Crystal record: Cu3In2 (Cmce)

This crystal was built from Ag3In2 (P-3m1) by replacing Ag by Ni, then replacing Ni by Cu, then relaxing it anew from a structure of space group Cmce.

How was it computed?
The geometry is from r2SCAN (VASP, 500 eV cutoff) under symmetry constraints. Values from the machine-learned potential PET-OMAD-S follow a separate relaxation.

Computing times, on virtual CPUs of a shared Intel Xeon server
Method | k-points | One run
r2SCAN (VASP) | 7×7×5 | not given
r2SCAN (GPAW) | 7×7×5 | 2.9 min on 8 CPUs
PET-OMAD-S | n/a | under 1 s on 1 CPU
One run is the wall time to compute the 10-atom cell from scratch, at fixed geometry with those k-points, plus any analysis of its bands, orbitals and charges, which differs between methods.

A machine-learned potential finds that this structure, once disturbed, distorts and gains at least 11 meV per atom. The density of states is a broadened average over interpolated bands, and can be 20% or more from the value at the Fermi level itself.

Where are the atoms?
Orthorhombic, Cmce (No. 64), with a = 5.162 Å, b = 8.472 Å, c = 7.415 Å
Cu 4a (0, 0, 0), 8e (1/4, 0.396, 1/4)
In 8f (0, 0.154, 0.399)

What is known of its stability?
At 0 K, PET-OMAD-S finds it unstable, with imaginary vibration at the zone centre (down to 48i cm⁻¹). In r2SCAN another structure, of space group P-3m1, lies 24 meV/atom lower.

What does the calculation predict?
Formation energy (eV/atom): r2SCAN gives 0.018, PET-OMAD-S gives 0.023
Volume per atom (Å³): r2SCAN gives 16.21, PET-OMAD-S gives 15.91
Bulk modulus (GPa): PET-OMAD-S gives 92
Density of states at E_F (states/eV per atom): r2SCAN gives 0.30

It has no band gap in r2SCAN.